Trigonal LiGaSe2 from first principles

This crystal was built from LiGaS2 (P-3m1; itself made from FeS by substitution) by replacing S by Se.

The geometry is from PBEsol (GPAW, 400 eV cutoff) under symmetry constraints. Single-point runs followed with G0W0@PBE (VASP) and revTPSS (VASP). Values from the machine-learned potential PET-OMAD-S+D3(BJ) follow a separate relaxation.

Computing times, on virtual CPUs of a shared server
Method | k-points | One run
PBEsol (GPAW) | 9×9×5 | 28 s on 1 CPU
revTPSS (VASP) | 9×9×5 | not given
HSE06 (VASP) | 5×5×3 | not given
G0W0@PBE (VASP) | 4×4×2 | not given
PET-OMAD-S+D3(BJ) | n/a | under 1 s on 1 CPU
One run is the wall time to compute the 4-atom cell from scratch, at fixed geometry with those k-points, plus any analysis of its bands, orbitals and charges, which differs between methods.

The G0W0@PBE k-mesh misses a band edge, which was reached by a step of 0.17 eV along the PBEsol bands. In PBEsol, the conduction edge lies off the points of symmetry and was only roughly located, which at times puts the electron mass 10% or more off. In PBEsol, the valence edge lies off the points of symmetry and was only roughly located, which at times puts the hole mass 10% or more off.

{"space_group": "P-3m1 (No. 164)", "abc_angstrom": [3.715, 3.715, 6.327], "angles": [90, 90, 120], "sites": [["Li", "1a", 0, 0, 0], ["Se", "2d", 0.3333, 0.6667, 0.2684], ["Ga", "1b", 0, 0, 0.5]]}

Property | Method and value
Band gap (eV) | PBEsol gives 0.60, G0W0@PBE gives 1.36, revTPSS gives 0.74
Formation energy (eV/atom) | PBEsol gives −0.783, PET-OMAD-S+D3(BJ) gives −0.797
Volume per atom (Å³) | PBEsol gives 18.91, PET-OMAD-S+D3(BJ) gives 18.01
Bulk modulus (GPa) | PET-OMAD-S+D3(BJ) gives 55
Harmonic-mean electron mass (m_e) | PBEsol gives 0.304
Harmonic-mean hole mass (m_e) | PBEsol gives 0.40

In PBEsol the gap is indirect; the valence edge is mainly Se p; the conduction edge is mainly Ga s and Se p.

A sample of this composition has been made, with a cell that fits I-42d (Jomaa, 2023).

At 0 K, PBEsol finds no imaginary vibration at the zone centre.